Crystal record: Pb3SnTi2O9 (Cmmm)

Pb3SnTi2O9 was built from Pb3ZrTi2O9 (Cmmm; itself made from PbTiO3 by substitution) by replacing Zr by Sn.

Method
Quantum ESPRESSO relaxed the cell in PBEsol, with PseudoDojo 0.4.1 norm-conserving PBEsol pseudopotentials, cutoffs of 80 Ry for the orbitals and 320 Ry for the density, and Gaussian smearing of 0.02 eV. A copy was also relaxed with local-orbital PBEsol+U (SIESTA; U = 3 eV on Ti 3d) and the machine-learned potential MACE-MPA-0+D3(BJ).

Computing times, on virtual CPUs of a shared server
Method | k-points | One run
PBEsol (Quantum ESPRESSO) | 5×5×7 | 5.5 min on 8 CPUs
PBEsol+U (SIESTA) | 5×5×7 | not given
r2SCAN (VASP) | 5×5×7 | not given
MACE-MPA-0+D3(BJ) | n/a | under 1 s on 1 CPU
One run is the wall time to compute the 15-atom cell from scratch, at fixed geometry with those k-points, plus any analysis of its bands, orbitals and charges, which differs between methods.

A machine-learned potential finds that this structure, once disturbed, distorts and gains at least 36 meV per atom. Spin-orbit coupling is left out of the properties listed below, though the crystal holds Pb.

Structure
data_Pb3SnTi2O9
_symmetry_space_group_name_H-M 'Cmmm'
_symmetry_Int_Tables_number 65
_cell_length_a 5.616
_cell_length_b 16.837
_cell_length_c 3.985
_cell_angle_alpha 90
_cell_angle_beta 90
_cell_angle_gamma 90
loop_
_atom_site_label
_atom_site_fract_x
_atom_site_fract_y
_atom_site_fract_z
O1 0.25 0.25 0.5
O2 0 0.3279 0
O3 0.2605 0.0859 0.5
O4 0 0 0
Ti1 0 0.3336 0.5
Sn1 0 0 0.5
Pb1 0 0.1753 0
Pb2 0 0.5 0

Properties
Method | Band gap (eV) | Formation energy (eV/atom) | Volume per atom (Å³) | Harmonic-mean electron mass (m_e)
PBEsol | 2.37 | −2.050 | 12.56 | n/a
PBEsol+U | 2.54 | n/a | 12.83 | 0.341
MACE-MPA-0+D3(BJ) | n/a | −2.203 | 12.78 | n/a

In PBEsol the valence edge is mainly O p and Pb s; the conduction edge is mainly Ti d.

Stability
At 0 K, MACE-MPA-0+D3(BJ) finds it unstable, with imaginary vibration at the zone centre (down to 153i cm⁻¹).